Monoclinic TiHf2NbC4 from first principles

The starting structure is that of ZrTiC2 (R-3m), with half of the Ti replaced by Nb and Zr replaced by Hf in one ordered arrangement.

Structure relaxed by PBEsol in a DFT program. Relaxed separately: the machine-learned potential PET-MAD-S 1.6.

Computing times, on virtual CPUs of a shared Intel Xeon (Granite Rapids) server
Method | k-points | One run
PBEsol | 12×12×7 | 74 s on 4 CPUs
r2SCAN | 12×12×7 | 4.1 min on 1 CPU
PET-MAD-S 1.6 | n/a | under 1 s on 1 CPU
One run is the wall time to compute the 8-atom cell from scratch, at fixed geometry with those k-points, plus any analysis of its bands, orbitals and charges, which differs between methods.

The density of states is a broadened average over interpolated bands, and can be 20% or more from the value at the Fermi level itself. The formation energy's elemental references include diamond-cubic C.

The crystal is monoclinic (C2/m). Its primitive cell in extended XYZ format, in Å:
8
Lattice="5.2708 -1.5886 0.0086 5.2708 1.5886 0.0086 -0.9645 0 5.4117" pbc="T T T"
C 3.393 0 3.409
C 6.184 0 2.02
C 9.165 0 0.692
C 0.412 0 4.737
Ti 5.271 0 0.009
Nb -0.482 0 2.706
Hf 7.19 0 4.08
Hf 2.387 0 1.349

At 0 K, PBEsol finds no imaginary vibration at the zone centre.

Property | PBEsol | PET-MAD-S 1.6
Formation energy (eV/atom) | −0.895 | −1.014
Volume per atom (Å³) | 11.33 | 11.55
Bulk modulus (GPa) | 271 | 242
Density of states at E_F (states/eV per atom) | 0.23 | n/a
Shear modulus (GPa) | 203 | 178
Debye temperature from elasticity (K) | 660 | 620
Highest phonon at Γ (cm⁻¹) | 715 | 702

It has no band gap in PBEsol, and the states at the Fermi level are mainly C p, Nb d and Hf d.